Relaxed structures: CaMn2Bi2

One point defect at a time was put into CaMn2Bi2: Mn vacancy; Bi vacancy; Mn-on-Bi antisite. The perfect cell has 30 atoms. Its lattice was held, and the atoms relaxed.

A neutral Mn vacancy in CaMn2Bi2 (P-3m1), 30-atom cell, spin-polarized, relaxed in r2SCAN:
{"group": "P31m", "cell": {"a": 8.011, "c": 15.217}, "sites": [["Bi", "1a", 0, 0, 0.3712], ["Bi", "1a", 0, 0, 0.8744], ["Bi", "2b", "1/3", "2/3", 0.3733], ["Bi", "2b", "1/3", "2/3", 0.8758], ["Bi", "3c", 0, 0.3283, 0.1269], ["Bi", "3c", 0, 0.3357, 0.6247], ["Ca", "3c", 0, 0.6676, 0.0042], ["Ca", "3c", 0, 0.6731, 0.498], ["Mn", "1a", 0, 0, 0.6893], ["Mn", "2b", "1/3", "2/3", 0.1856], ["Mn", "2b", "1/3", "2/3", 0.6914], ["Mn", "3c", 0, 0.3312, 0.3094], ["Mn", "3c", 0, 0.3342, 0.8087]]}

A neutral Mn vacancy in CaMn2Bi2 (P-3m1), 30-atom cell, spin-polarized, relaxed in PBEsol:
{"group": "P31m", "cell": {"a": 7.724, "c": 15.13}, "sites": [["Bi", "1a", 0, 0, 0.3563], ["Bi", "1a", 0, 0, 0.8741], ["Bi", "2b", "1/3", "2/3", 0.3746], ["Bi", "2b", "1/3", "2/3", 0.8744], ["Bi", "3c", 0, 0.3216, 0.1308], ["Bi", "3c", 0, 0.3383, 0.6255], ["Ca", "3c", 0, 0.6628, 0.0053], ["Ca", "3c", 0, 0.6811, 0.4969], ["Mn", "1a", 0, 0, 0.6945], ["Mn", "2b", "1/3", "2/3", 0.1925], ["Mn", "2b", "1/3", "2/3", 0.6971], ["Mn", "3c", 0, 0.3336, 0.803], ["Mn", "3c", 0, 0.3427, 0.3056]]}

A neutral Bi vacancy in CaMn2Bi2 (P-3m1), 30-atom cell, spin-polarized, relaxed in r2SCAN:
{"group": "P31m", "cell": {"a": 8.011, "c": 15.217}, "sites": [["Bi", "1a", 0, 0, 0.8749], ["Bi", "2b", "1/3", "2/3", 0.3703], ["Bi", "2b", "1/3", "2/3", 0.8727], ["Bi", "3c", 0, 0.3206, 0.1291], ["Bi", "3c", 0, 0.331, 0.6197], ["Ca", "3c", 0, 0.6636, 0.0027], ["Ca", "3c", 0, 0.6638, 0.4947], ["Mn", "1a", 0, 0, 0.2281], ["Mn", "1a", 0, 0, 0.6907], ["Mn", "2b", "1/3", "2/3", 0.1865], ["Mn", "2b", "1/3", "2/3", 0.6881], ["Mn", "3c", 0, 0.3073, 0.3141], ["Mn", "3c", 0, 0.3316, 0.8053]]}

A neutral Bi vacancy in CaMn2Bi2 (P-3m1), 30-atom cell, spin-polarized, relaxed in PBEsol:
{"group": "P31m", "cell": {"a": 7.724, "c": 15.13}, "sites": [["Bi", "1a", 0, 0, 0.8745], ["Bi", "2b", "1/3", "2/3", 0.3658], ["Bi", "2b", "1/3", "2/3", 0.8724], ["Bi", "3c", 0, 0.32, 0.1316], ["Bi", "3c", 0, 0.3344, 0.6226], ["Ca", "3c", 0, 0.661, 0.0029], ["Ca", "3c", 0, 0.6737, 0.4924], ["Mn", "1a", 0, 0, 0.2222], ["Mn", "1a", 0, 0, 0.6961], ["Mn", "2b", "1/3", "2/3", 0.1887], ["Mn", "2b", "1/3", "2/3", 0.6947], ["Mn", "3c", 0, 0.2706, 0.3132], ["Mn", "3c", 0, 0.3316, 0.8007]]}

A neutral Mn-on-Bi antisite in CaMn2Bi2 (P-3m1), 30-atom cell, spin-polarized, relaxed in r2SCAN:
{"group": "P31m", "cell": {"a": 8.011, "c": 15.217}, "sites": [["Bi", "1a", 0, 0, 0.8759], ["Bi", "2b", "1/3", "2/3", 0.3687], ["Bi", "2b", "1/3", "2/3", 0.874], ["Bi", "3c", 0, 0.327, 0.1255], ["Bi", "3c", 0, 0.3291, 0.6232], ["Ca", "3c", 0, 0.6528, 0.4988], ["Ca", "3c", 0, 0.6656, 0.0013], ["Mn", "1a", 0, 0, 0.2101], ["Mn", "1a", 0, 0, 0.3828], ["Mn", "1a", 0, 0, 0.6925], ["Mn", "2b", "1/3", "2/3", 0.186], ["Mn", "2b", "1/3", "2/3", 0.6899], ["Mn", "3c", 0, 0.3013, 0.3104], ["Mn", "3c", 0, 0.3322, 0.808]]}

A neutral Mn-on-Bi antisite in CaMn2Bi2 (P-3m1), 30-atom cell, spin-polarized, relaxed in PBEsol (doubtful):
{"group": "P31m", "cell": {"a": 7.724, "c": 15.13}, "sites": [["Bi", "1a", 0, 0, 0.8751], ["Bi", "2b", "1/3", "2/3", 0.3652], ["Bi", "2b", "1/3", "2/3", 0.8735], ["Bi", "3c", 0, 0.3168, 0.1317], ["Bi", "3c", 0, 0.3363, 0.6241], ["Ca", "3c", 0, 0.6596, 0.004], ["Ca", "3c", 0, 0.6794, 0.4901], ["Mn", "1a", 0, 0, 0.2239], ["Mn", "1a", 0, 0, 0.3637], ["Mn", "1a", 0, 0, 0.6962], ["Mn", "2b", "1/3", "2/3", 0.1877], ["Mn", "2b", "1/3", "2/3", 0.6958], ["Mn", "3c", 0, 0.2878, 0.3133], ["Mn", "3c", 0, 0.3321, 0.8024]]}
